Relaxed structures: TaC

In TaC, a fraction x of the Ta atoms was replaced by Nb. Every composition used one cell of 12 atoms with 6 of these sites, and the atoms and the lattice relaxed.

TaC (P-62m), relaxed in TM (VASP):
{"group": "P-62m", "cell": {"a": 5.252, "c": 3.009}, "sites": [["C", "3f", 0, 0.4089, 0], ["Ta", "1a", 0, 0, 0], ["Ta", "2d", "1/3", "2/3", 0.5]]}

TaC (P-62m), relaxed in HSE12 (our DFT code):
{"group": "P-62m", "cell": {"a": 5.266, "c": 2.995}, "sites": [["C", "3f", 0, 0.4081, 0], ["Ta", "1a", 0, 0, 0], ["Ta", "2d", "1/3", "2/3", 0.5]]}

Ta5NbC6 (P-62m), relaxed in PBEsol (our DFT code):
{"group": "P-62m", "cell": {"a": 5.246, "c": 5.988}, "sites": [["C", "3f", 0, 0.411, 0], ["C", "3g", 0, 0.4064, 0.5], ["Nb", "1a", 0, 0, 0], ["Ta", "1b", 0, 0, 0.5], ["Ta", "4h", "1/3", "2/3", 0.25]]}

TaNb2C3 (P-62c), relaxed in PBEsol (our DFT code):
{"group": "P-62c", "cell": {"a": 5.253, "c": 5.98}, "sites": [["C", "6g", 0, 0.4072, 0], ["Nb", "2a", 0, 0, 0], ["Nb", "2c", "1/3", "2/3", 0.25], ["Ta", "2d", "1/3", "2/3", 0.75]]}

TaNb2C3 (P-62c), relaxed in TM (VASP):
{"group": "P-62c", "cell": {"a": 5.25, "c": 6.032}, "sites": [["C", "6g", 0, 0.4102, 0], ["Nb", "2a", 0, 0, 0], ["Nb", "2c", "1/3", "2/3", 0.25], ["Ta", "2d", "1/3", "2/3", 0.75]]}

TaNb2C3 (P-62c), relaxed in HSE06 (our DFT code):
{"group": "P-62c", "cell": {"a": 5.251, "c": 6.021}, "sites": [["C", "6g", 0, 0.4101, 0], ["Nb", "2a", 0, 0, 0], ["Nb", "2c", "1/3", "2/3", 0.25], ["Ta", "2d", "1/3", "2/3", 0.75]]}

TaNb2C3 (P-62c), relaxed in HSE12 (our DFT code):
{"group": "P-62c", "cell": {"a": 5.244, "c": 6.018}, "sites": [["C", "6g", 0, 0.4106, 0], ["Nb", "2a", 0, 0, 0], ["Nb", "2c", "1/3", "2/3", 0.25], ["Ta", "2d", "1/3", "2/3", 0.75]]}

NbC (P-62m), relaxed in r2SCAN (our DFT code):
{"group": "P-62m", "cell": {"a": 5.31, "c": 3.001}, "sites": [["C", "3f", 0, 0.5965, 0], ["Nb", "1a", 0, 0, 0], ["Nb", "2d", "1/3", "2/3", 0.5]]}

NbC (P-62m), relaxed in PBEsol (our DFT code):
{"group": "P-62m", "cell": {"a": 5.256, "c": 2.991}, "sites": [["C", "3f", 0, 0.594, 0], ["Nb", "1a", 0, 0, 0], ["Nb", "2d", "1/3", "2/3", 0.5]]}

NbC (P-62m), relaxed in TM (VASP):
{"group": "P-62m", "cell": {"a": 5.253, "c": 3.018}, "sites": [["C", "3f", 0, 0.5909, 0], ["Nb", "1a", 0, 0, 0], ["Nb", "2d", "1/3", "2/3", 0.5]]}

NbC (P-62m), relaxed in HSE06 (our DFT code):
{"group": "P-62m", "cell": {"a": 5.247, "c": 3.012}, "sites": [["C", "3f", 0, 0.5901, 0], ["Nb", "1a", 0, 0, 0], ["Nb", "2d", "1/3", "2/3", 0.5]]}

NbC (P-62m), relaxed in HSE12 (our DFT code):
{"group": "P-62m", "cell": {"a": 5.24, "c": 3.011}, "sites": [["C", "3f", 0, 0.4107, 0], ["Nb", "1a", 0, 0, 0], ["Nb", "2d", "1/3", "2/3", 0.5]]}
